Computed properties of Ca4Pd4AlCd (Pmmm)

This crystal was derived from Ca2Pt2Al (Immm) by making a 1 + 1 superlattice of Al and Cd (010) planes (on the ordered crystal's own axes), then replacing Pt by Pd.

The geometry is from r2SCAN (VASP, 450 eV cutoff) under symmetry constraints. Values from PBEsol (GPAW) and the machine-learned potential PET-OMat-S follow a separate relaxation.

Computing times, on virtual CPUs of a shared Intel Xeon server
Method | k-points | One run
r2SCAN (VASP) | 7×5×4 | not given
r2SCAN (GPAW) | 7×5×4 | 26 min on 8 CPUs
PBEsol (GPAW) | 7×5×4 | 2.8 min on 8 CPUs
PET-OMat-S | n/a | under 1 s on 1 CPU
One run is the wall time to compute the 10-atom cell from scratch, at fixed geometry with those k-points, plus any analysis of its bands, orbitals and charges, which differs between methods.

In a related crystal, the density of states at E_F still moved on a denser k-mesh. The density of states is a broadened average over interpolated bands, and can be 20% or more from the value at the Fermi level itself.

Formation energy (eV/atom): r2SCAN gives −0.715, PBEsol gives −0.675, PET-OMat-S gives −0.698
Volume per atom (Å³): r2SCAN gives 22.33, PBEsol gives 21.73, PET-OMat-S gives 22.77
Bulk modulus (GPa): PET-OMat-S gives 59
Density of states at E_F (states/eV per atom): r2SCAN gives 0.38, PBEsol gives 0.40

It has no band gap in r2SCAN.

At 0 K, PET-OMat-S finds no imaginary vibration in a supercell of 40 atoms.

data_Ca4Pd4AlCd
_symmetry_space_group_name_H-M 'Pmmm'
_symmetry_Int_Tables_number 47
_cell_length_a 4.314
_cell_length_b 5.844
_cell_length_c 8.858
_cell_angle_alpha 90
_cell_angle_beta 90
_cell_angle_gamma 90
loop_
_atom_site_label
_atom_site_fract_x
_atom_site_fract_y
_atom_site_fract_z
Cd1 0.5 0 0
Al1 0 0.5 0.5
Ca1 0 0 0.3009
Ca2 0.5 0.5 0.1983
Pd1 0 0.2718 0
Pd2 0.5 0.2525 0.5